Relaxed structures: SrFeO3

In SrFeO3, a fraction x of the Fe atoms was replaced by Al. Every composition used one cell of 10 atoms with 2 of these sites, and the atoms and the lattice relaxed.

SrFeO3 (Pm-3m), spin-polarized, relaxed in TPSS (VASP):
{"group": "Pm-3m", "cell": {"a": 3.83}, "sites": [["Fe", "1b", 0.5, 0.5, 0.5], ["O", "3c", 0, 0.5, 0.5], ["Sr", "1a", 0, 0, 0]]}

Sr2AlFeO6 (Fm-3m), spin-polarized, not the ground state, relaxed in PBEsol (our DFT code):
{"group": "Fm-3m", "cell": {"a": 7.515}, "sites": [["Al", "4b", 0, 0, 0.5], ["Fe", "4a", 0, 0, 0], ["O", "24e", 0, 0, 0.2466], ["Sr", "8c", 0.25, 0.25, 0.25]]}

Sr2AlFeO6 (Fm-3m), spin-polarized, not the ground state, relaxed in BEEF-vdW (VASP):
{"group": "Fm-3m", "cell": {"a": 7.655}, "sites": [["Al", "4b", 0, 0, 0.5], ["Fe", "4a", 0, 0, 0], ["O", "24e", 0, 0, 0.248], ["Sr", "8c", 0.25, 0.25, 0.25]]}

Sr2AlFeO6 (Fm-3m), spin-polarized, not the ground state, relaxed in TPSS (VASP):
{"group": "Fm-3m", "cell": {"a": 7.581}, "sites": [["Al", "4b", 0, 0, 0.5], ["Fe", "4a", 0, 0, 0], ["O", "24e", 0, 0, 0.2476], ["Sr", "8c", 0.25, 0.25, 0.25]]}

Sr2AlFeO6 (Fm-3m), spin-polarized, not the ground state, relaxed in HSE06 (our DFT code):
{"group": "Fm-3m", "cell": {"a": 7.528}, "sites": [["Al", "4b", 0, 0, 0.5], ["Fe", "4a", 0, 0, 0], ["O", "24e", 0, 0, 0.2455], ["Sr", "8c", 0.25, 0.25, 0.25]]}

Sr2AlFeO6 (Fm-3m), spin-polarized, not the ground state, relaxed in LDA (SIESTA):
{"group": "Fm-3m", "cell": {"a": 7.446}, "sites": [["Al", "4b", 0, 0, 0.5], ["Fe", "4a", 0, 0, 0], ["O", "24e", 0, 0, 0.247], ["Sr", "8c", 0.25, 0.25, 0.25]]}

SrAlO3 (Pm-3m), relaxed in TPSS (VASP):
{"group": "Pm-3m", "cell": {"a": 3.81}, "sites": [["Al", "1b", 0.5, 0.5, 0.5], ["O", "3c", 0, 0.5, 0.5], ["Sr", "1a", 0, 0, 0]]}

SrAlO3 (Pm-3m), relaxed in LDA (SIESTA):
{"group": "Pm-3m", "cell": {"a": 3.749}, "sites": [["Al", "1b", 0.5, 0.5, 0.5], ["O", "3c", 0, 0.5, 0.5], ["Sr", "1a", 0, 0, 0]]}
